Relaxed structures: C14H10N2

Hydrostatic pressure was applied to C14H10N2. The atoms and the lattice relaxed at each pressure.

C14H10N2 (P21/c), relaxed in r2SCAN+D3(BJ) (our DFT code):
{"group": "P2_1/c", "cell": {"a": 10.597, "b": 5.497, "c": 8.104, "beta": 99.43}, "sites": [["C", "4e", 0.1192, 0.0407, 0.2138], ["C", "4e", 0.1709, 0.6788, 0.6669], ["C", "4e", 0.1888, 0.1943, 0.3307], ["C", "4e", 0.2937, 0.7498, 0.7364], ["C", "4e", 0.3124, 0.1263, 0.3996], ["C", "4e", 0.3668, 0.5981, 0.8538], ["C", "4e", 0.4911, 0.6049, 0.9514], ["H", "4e", 0.0233, 0.0937, 0.1581], ["H", "4e", 0.1143, 0.7036, 0.0761], ["H", "4e", 0.149, 0.1365, 0.8666], ["H", "4e", 0.3319, 0.5787, 0.202], ["H", "4e", 0.382, 0.0997, 0.076], ["N", "4e", 0.4004, 0.2474, 0.5152]]}

C14H10N2 (P21/c), relaxed in rVV10 (our DFT code):
{"group": "P2_1/c", "cell": {"a": 10.663, "b": 5.491, "c": 8.128, "beta": 99.81}, "sites": [["C", "4e", 0.1174, 0.0413, 0.2136], ["C", "4e", 0.1691, 0.679, 0.6654], ["C", "4e", 0.1875, 0.1955, 0.3313], ["C", "4e", 0.2925, 0.7499, 0.7345], ["C", "4e", 0.3118, 0.1277, 0.3997], ["C", "4e", 0.3661, 0.5975, 0.8528], ["C", "4e", 0.4907, 0.6051, 0.9507], ["H", "4e", 0.0209, 0.094, 0.1585], ["H", "4e", 0.112, 0.7029, 0.0739], ["H", "4e", 0.1475, 0.135, 0.8684], ["H", "4e", 0.3307, 0.5776, 0.1999], ["H", "4e", 0.3826, 0.097, 0.0785], ["N", "4e", 0.4005, 0.2492, 0.5164]]}

C14H10N2 (P21/c), relaxed in r2SCAN+D4 (our DFT code):
{"group": "P2_1/c", "cell": {"a": 10.599, "b": 5.517, "c": 8.13, "beta": 99.26}, "sites": [["C", "4e", 0.1207, 0.0406, 0.2139], ["C", "4e", 0.1725, 0.6783, 0.6675], ["C", "4e", 0.1898, 0.1937, 0.3303], ["C", "4e", 0.2949, 0.749, 0.7372], ["C", "4e", 0.3131, 0.1258, 0.3994], ["C", "4e", 0.3675, 0.5977, 0.8542], ["C", "4e", 0.4913, 0.6044, 0.9517], ["H", "4e", 0.0249, 0.0933, 0.158], ["H", "4e", 0.1162, 0.7045, 0.0769], ["H", "4e", 0.1499, 0.1375, 0.8658], ["H", "4e", 0.3333, 0.5801, 0.2032], ["H", "4e", 0.3818, 0.1012, 0.0752], ["N", "4e", 0.4005, 0.2466, 0.5146]]}

C14H10N2 (P21/c), relaxed in SCAN+rVV10 (VASP):
{"group": "P2_1/c", "cell": {"a": 10.535, "b": 5.475, "c": 7.983, "beta": 99.12}, "sites": [["C", "4e", 0.118, 0.043, 0.2122], ["C", "4e", 0.169, 0.6791, 0.6657], ["C", "4e", 0.1885, 0.1976, 0.3294], ["C", "4e", 0.292, 0.7488, 0.2358], ["C", "4e", 0.3124, 0.1281, 0.3988], ["C", "4e", 0.366, 0.5983, 0.8533], ["C", "4e", 0.4907, 0.6055, 0.9514], ["H", "4e", 0.0217, 0.0971, 0.156], ["H", "4e", 0.1114, 0.7021, 0.0746], ["H", "4e", 0.1491, 0.1313, 0.8653], ["H", "4e", 0.3299, 0.5752, 0.202], ["H", "4e", 0.3827, 0.095, 0.0761], ["N", "4e", 0.4009, 0.2497, 0.0148]]}

C14H10N2 (P21/c), relaxed in HSE06+D3(BJ) (our DFT code):
{"group": "P2_1/c", "cell": {"a": 10.664, "b": 5.513, "c": 8.213, "beta": 99.9}, "sites": [["C", "4e", 0.1216, 0.0417, 0.2154], ["C", "4e", 0.1736, 0.6745, 0.667], ["C", "4e", 0.1902, 0.1926, 0.3325], ["C", "4e", 0.2957, 0.7443, 0.7355], ["C", "4e", 0.3134, 0.1253, 0.401], ["C", "4e", 0.3678, 0.5952, 0.8535], ["C", "4e", 0.4916, 0.6029, 0.9509], ["H", "4e", 0.0259, 0.0939, 0.1604], ["H", "4e", 0.1176, 0.7099, 0.0755], ["H", "4e", 0.1501, 0.1405, 0.8693], ["H", "4e", 0.3345, 0.5869, 0.1995], ["H", "4e", 0.3818, 0.106, 0.0785], ["N", "4e", 0.4002, 0.2431, 0.5175]]}

C14H10N2 (P21/c), relaxed in PBEsol+D3 (SIESTA):
{"group": "P2_1/c", "cell": {"a": 10.491, "b": 5.386, "c": 7.951, "beta": 97.89}, "sites": [["C", "4e", 0.114, 0.0449, 0.2101], ["C", "4e", 0.1676, 0.6823, 0.6593], ["C", "4e", 0.1838, 0.2029, 0.3314], ["C", "4e", 0.2929, 0.7436, 0.2293], ["C", "4e", 0.3101, 0.1319, 0.4002], ["C", "4e", 0.3661, 0.5999, 0.8505], ["C", "4e", 0.4918, 0.6089, 0.9494], ["H", "4e", 0.0147, 0.1024, 0.1539], ["H", "4e", 0.1103, 0.6938, 0.064], ["H", "4e", 0.1421, 0.1193, 0.8711], ["H", "4e", 0.3329, 0.5622, 0.1932], ["H", "4e", 0.3781, 0.085, 0.0839], ["N", "4e", 0.3981, 0.2443, 0.0184]]}

C14H10N2 (P21/c), at 0.5 GPa, relaxed in r2SCAN+D4 (our DFT code):
{"group": "P2_1/c", "cell": {"a": 10.486, "b": 5.48, "c": 7.975, "beta": 98.81}, "sites": [["C", "4e", 0.1179, 0.0388, 0.2104], ["C", "4e", 0.1698, 0.6832, 0.6651], ["C", "4e", 0.1875, 0.1944, 0.3272], ["C", "4e", 0.2931, 0.7458, 0.2364], ["C", "4e", 0.3118, 0.1265, 0.3974], ["C", "4e", 0.3664, 0.6001, 0.8534], ["C", "4e", 0.4911, 0.6062, 0.9521], ["H", "4e", 0.0216, 0.0921, 0.1535], ["H", "4e", 0.1131, 0.6975, 0.0743], ["H", "4e", 0.1475, 0.1347, 0.8619], ["H", "4e", 0.3315, 0.5725, 0.2037], ["H", "4e", 0.3812, 0.0957, 0.0734], ["N", "4e", 0.4001, 0.25, 0.0126]]}

C14H10N2 (P21/c), at 0.5 GPa, relaxed in SCAN+rVV10 (VASP):
{"group": "P2_1/c", "cell": {"a": 10.45, "b": 5.437, "c": 7.863, "beta": 98.6}, "sites": [["C", "4e", 0.1163, 0.0402, 0.2108], ["C", "4e", 0.1678, 0.684, 0.6645], ["C", "4e", 0.1867, 0.1972, 0.3282], ["C", "4e", 0.2915, 0.7442, 0.2353], ["C", "4e", 0.3114, 0.1283, 0.3978], ["C", "4e", 0.3655, 0.6005, 0.853], ["C", "4e", 0.4907, 0.607, 0.9516], ["H", "4e", 0.0195, 0.0944, 0.154], ["H", "4e", 0.1102, 0.6953, 0.0731], ["H", "4e", 0.1469, 0.13, 0.8637], ["H", "4e", 0.3298, 0.5687, 0.2024], ["H", "4e", 0.382, 0.0906, 0.0752], ["N", "4e", 0.4005, 0.2469, 0.0135]]}

C14H10N2 (P21/c), at 0.5 GPa, relaxed in HSE06+D3(BJ) (our DFT code):
{"group": "P2_1/c", "cell": {"a": 10.544, "b": 5.48, "c": 8.007, "beta": 99.39}, "sites": [["C", "4e", 0.1182, 0.0383, 0.2121], ["C", "4e", 0.1701, 0.6817, 0.6653], ["C", "4e", 0.1878, 0.1927, 0.3291], ["C", "4e", 0.2932, 0.7486, 0.2353], ["C", "4e", 0.312, 0.1257, 0.3988], ["C", "4e", 0.3663, 0.5986, 0.853], ["C", "4e", 0.4913, 0.6051, 0.9514], ["H", "4e", 0.0218, 0.0908, 0.156], ["H", "4e", 0.1134, 0.6998, 0.0738], ["H", "4e", 0.1477, 0.1376, 0.8648], ["H", "4e", 0.3318, 0.5767, 0.201], ["H", "4e", 0.3815, 0.0997, 0.0763], ["N", "4e", 0.3999, 0.247, 0.515]]}

C14H10N2 (P21/c), at 0.5 GPa, relaxed in PBEsol+D3 (SIESTA):
{"group": "P2_1/c", "cell": {"a": 10.389, "b": 5.353, "c": 7.838, "beta": 97.57}, "sites": [["C", "4e", 0.112, 0.0448, 0.2054], ["C", "4e", 0.1658, 0.6854, 0.6558], ["C", "4e", 0.1821, 0.2044, 0.3275], ["C", "4e", 0.2915, 0.7395, 0.228], ["C", "4e", 0.3091, 0.1329, 0.3978], ["C", "4e", 0.3652, 0.6019, 0.8496], ["C", "4e", 0.4917, 0.6105, 0.9498], ["H", "4e", 0.0125, 0.1038, 0.1473], ["H", "4e", 0.1082, 0.689, 0.06], ["H", "4e", 0.1402, 0.1156, 0.8661], ["H", "4e", 0.3315, 0.5557, 0.1933], ["H", "4e", 0.3775, 0.0794, 0.0814], ["N", "4e", 0.3977, 0.241, 0.0161]]}

C14H10N2 (P21/c), at 1 GPa, relaxed in r2SCAN+D3(BJ) (our DFT code):
{"group": "P2_1/c", "cell": {"a": 10.41, "b": 5.443, "c": 7.824, "beta": 98.43}, "sites": [["C", "4e", 0.1151, 0.0372, 0.2087], ["C", "4e", 0.167, 0.6874, 0.6637], ["C", "4e", 0.1854, 0.1951, 0.326], ["C", "4e", 0.2909, 0.7412, 0.2358], ["C", "4e", 0.3105, 0.1272, 0.3965], ["C", "4e", 0.3651, 0.6023, 0.8529], ["C", "4e", 0.4908, 0.6079, 0.9521], ["H", "4e", 0.0185, 0.0913, 0.1511], ["H", "4e", 0.1098, 0.6913, 0.0726], ["H", "4e", 0.1454, 0.1322, 0.8606], ["H", "4e", 0.3293, 0.5658, 0.2038], ["H", "4e", 0.3811, 0.0907, 0.073], ["N", "4e", 0.3999, 0.2469, 0.0116]]}

C14H10N2 (P21/c), at 1 GPa, relaxed in r2SCAN+D4 (our DFT code):
{"group": "P2_1/c", "cell": {"a": 10.421, "b": 5.448, "c": 7.85, "beta": 98.55}, "sites": [["C", "4e", 0.1157, 0.0375, 0.2088], ["C", "4e", 0.1676, 0.6866, 0.6637], ["C", "4e", 0.186, 0.195, 0.326], ["C", "4e", 0.2914, 0.7421, 0.2358], ["C", "4e", 0.3109, 0.127, 0.3965], ["C", "4e", 0.3654, 0.6018, 0.8529], ["C", "4e", 0.4908, 0.6075, 0.9522], ["H", "4e", 0.019, 0.0915, 0.1513], ["H", "4e", 0.1104, 0.6924, 0.0726], ["H", "4e", 0.1459, 0.1325, 0.8606], ["H", "4e", 0.3298, 0.5669, 0.2037], ["H", "4e", 0.3812, 0.0914, 0.0728], ["N", "4e", 0.4, 0.2474, 0.0117]]}

C14H10N2 (P21/c), at 1 GPa, relaxed in SCAN+rVV10 (VASP):
{"group": "P2_1/c", "cell": {"a": 10.344, "b": 5.397, "c": 7.793, "beta": 98.37}, "sites": [["C", "4e", 0.1137, 0.0372, 0.2072], ["C", "4e", 0.1663, 0.6887, 0.6616], ["C", "4e", 0.1838, 0.1961, 0.3256], ["C", "4e", 0.2908, 0.7394, 0.2342], ["C", "4e", 0.3096, 0.1278, 0.3963], ["C", "4e", 0.3648, 0.6029, 0.8522], ["C", "4e", 0.4909, 0.6084, 0.9519], ["H", "4e", 0.0165, 0.0921, 0.149], ["H", "4e", 0.1088, 0.6889, 0.0696], ["H", "4e", 0.1433, 0.1299, 0.8606], ["H", "4e", 0.3297, 0.5624, 0.2023], ["H", "4e", 0.3802, 0.0868, 0.0733], ["N", "4e", 0.3991, 0.2451, 0.0121]]}

C14H10N2 (P21/c), at 1 GPa, relaxed in HSE06+D3(BJ) (our DFT code):
{"group": "P2_1/c", "cell": {"a": 10.476, "b": 5.437, "c": 7.88, "beta": 99.14}, "sites": [["C", "4e", 0.1159, 0.0375, 0.2106], ["C", "4e", 0.1677, 0.6851, 0.6639], ["C", "4e", 0.1861, 0.194, 0.3281], ["C", "4e", 0.2913, 0.7445, 0.2346], ["C", "4e", 0.3111, 0.1267, 0.398], ["C", "4e", 0.3653, 0.6004, 0.8525], ["C", "4e", 0.491, 0.6066, 0.9514], ["H", "4e", 0.0191, 0.0909, 0.154], ["H", "4e", 0.1105, 0.6947, 0.0722], ["H", "4e", 0.1462, 0.1344, 0.8637], ["H", "4e", 0.3299, 0.5705, 0.2009], ["H", "4e", 0.3817, 0.0945, 0.0759], ["N", "4e", 0.3999, 0.2498, 0.0142]]}

C14H10N2 (P21/c), at 1 GPa, relaxed in PBEsol+D3 (SIESTA):
{"group": "P2_1/c", "cell": {"a": 10.342, "b": 5.327, "c": 7.718, "beta": 97.42}, "sites": [["C", "4e", 0.1102, 0.0434, 0.2034], ["C", "4e", 0.1637, 0.689, 0.6543], ["C", "4e", 0.1809, 0.2048, 0.3259], ["C", "4e", 0.2898, 0.7357, 0.2274], ["C", "4e", 0.3084, 0.1333, 0.3967], ["C", "4e", 0.3643, 0.6037, 0.849], ["C", "4e", 0.4914, 0.6118, 0.9499], ["H", "4e", 0.0105, 0.1031, 0.1445], ["H", "4e", 0.1057, 0.6836, 0.0583], ["H", "4e", 0.1392, 0.1137, 0.8643], ["H", "4e", 0.3295, 0.55, 0.1936], ["H", "4e", 0.3778, 0.0754, 0.0808], ["N", "4e", 0.3979, 0.2385, 0.0149]]}

C14H10N2 (P21/c), at 2 GPa, relaxed in r2SCAN+D4 (our DFT code):
{"group": "P2_1/c", "cell": {"a": 10.323, "b": 5.394, "c": 7.664, "beta": 98.08}, "sites": [["C", "4e", 0.1127, 0.0357, 0.2068], ["C", "4e", 0.1646, 0.6917, 0.6618], ["C", "4e", 0.1837, 0.1958, 0.3248], ["C", "4e", 0.2891, 0.7365, 0.235], ["C", "4e", 0.3097, 0.1279, 0.3954], ["C", "4e", 0.3641, 0.6045, 0.8523], ["C", "4e", 0.4905, 0.6095, 0.9523], ["H", "4e", 0.0155, 0.0907, 0.1486], ["H", "4e", 0.1068, 0.685, 0.0703], ["H", "4e", 0.1437, 0.1294, 0.8595], ["H", "4e", 0.3274, 0.5586, 0.2038], ["H", "4e", 0.3811, 0.0852, 0.0725], ["N", "4e", 0.3999, 0.2434, 0.0104]]}

C14H10N2 (P21/c), at 2 GPa, relaxed in SCAN+rVV10 (VASP):
{"group": "P2_1/c", "cell": {"a": 10.25, "b": 5.357, "c": 7.622, "beta": 97.6}, "sites": [["C", "4e", 0.112, 0.0367, 0.2059], ["C", "4e", 0.1645, 0.6923, 0.6607], ["C", "4e", 0.1827, 0.1976, 0.3247], ["C", "4e", 0.2893, 0.7351, 0.2342], ["C", "4e", 0.309, 0.1289, 0.3954], ["C", "4e", 0.364, 0.6049, 0.852], ["C", "4e", 0.4906, 0.6101, 0.9521], ["H", "4e", 0.0145, 0.0927, 0.147], ["H", "4e", 0.1066, 0.6833, 0.0686], ["H", "4e", 0.1422, 0.1262, 0.8597], ["H", "4e", 0.328, 0.5554, 0.2034], ["H", "4e", 0.3801, 0.0815, 0.0731], ["N", "4e", 0.3993, 0.2412, 0.0106]]}

C14H10N2 (P21/c), at 2 GPa, relaxed in HSE06+D3(BJ) (our DFT code):
{"group": "P2_1/c", "cell": {"a": 10.355, "b": 5.375, "c": 7.695, "beta": 98.51}, "sites": [["C", "4e", 0.113, 0.0367, 0.2079], ["C", "4e", 0.1649, 0.6897, 0.6614], ["C", "4e", 0.1838, 0.1958, 0.3264], ["C", "4e", 0.2893, 0.7388, 0.2335], ["C", "4e", 0.3097, 0.1281, 0.3968], ["C", "4e", 0.364, 0.6031, 0.8518], ["C", "4e", 0.4907, 0.6088, 0.9515], ["H", "4e", 0.0157, 0.0915, 0.1504], ["H", "4e", 0.1073, 0.6876, 0.069], ["H", "4e", 0.1437, 0.1299, 0.8621], ["H", "4e", 0.3279, 0.5616, 0.2008], ["H", "4e", 0.3811, 0.0874, 0.0755], ["N", "4e", 0.3996, 0.2452, 0.0129]]}

C14H10N2 (P21/c), at 2 GPa, relaxed in PBEsol+D3 (SIESTA):
{"group": "P2_1/c", "cell": {"a": 10.259, "b": 5.287, "c": 7.541, "beta": 96.91}, "sites": [["C", "4e", 0.1078, 0.0417, 0.2016], ["C", "4e", 0.161, 0.694, 0.653], ["C", "4e", 0.1792, 0.2056, 0.3246], ["C", "4e", 0.2876, 0.7302, 0.2272], ["C", "4e", 0.3075, 0.1341, 0.3956], ["C", "4e", 0.3631, 0.6063, 0.8487], ["C", "4e", 0.491, 0.6137, 0.9502], ["H", "4e", 0.0079, 0.1028, 0.1417], ["H", "4e", 0.1023, 0.6763, 0.0567], ["H", "4e", 0.1378, 0.1104, 0.8627], ["H", "4e", 0.327, 0.5417, 0.1948], ["H", "4e", 0.378, 0.0698, 0.0804], ["N", "4e", 0.3981, 0.2345, 0.0131]]}
